Relaxed structures: InAlO3

In InAlO3, a fraction x of the Al atoms was replaced by Ga. Every composition used one cell of 20 atoms with 4 of these sites, and the atoms and the lattice relaxed.

In4Al3GaO12 (R3), relaxed in PBE (VASP):
{"group": "R3", "cell": {"a": 5.265, "c": 27.711}, "sites": [["Al", "3a", 0, 0, 0.0503], ["Al", "3a", 0, 0, 0.5515], ["Al", "3a", 0, 0, 0.9483], ["Ga", "3a", 0, 0, 0.4462], ["In", "3a", 0, 0, 0.1969], ["In", "3a", 0, 0, 0.3032], ["In", "3a", 0, 0, 0.695], ["In", "3a", 0, 0, 0.804], ["O", "9b", 0.0007, 0.6611, 0.2506], ["O", "9b", 0.0028, 0.2713, 0], ["O", "9b", 0.0028, 0.2751, 0.5017], ["O", "9b", 0.0128, 0.6761, 0.7493]]}

In4AlGa3O12 (R3), relaxed in PBE (VASP):
{"group": "R3", "cell": {"a": 5.317, "c": 28.073}, "sites": [["Al", "3a", 0, 0, 0.0505], ["Ga", "3a", 0, 0, 0.446], ["Ga", "3a", 0, 0, 0.5522], ["Ga", "3a", 0, 0, 0.9472], ["In", "3a", 0, 0, 0.1956], ["In", "3a", 0, 0, 0.3048], ["In", "3a", 0, 0, 0.6963], ["In", "3a", 0, 0, 0.8027], ["O", "9b", 0.0011, 0.6778, 0.2506], ["O", "9b", 0.0023, 0.2795, 0.4999], ["O", "9b", 0.003, 0.2755, 0.0017], ["O", "9b", 0.0125, 0.6752, 0.7493]]}
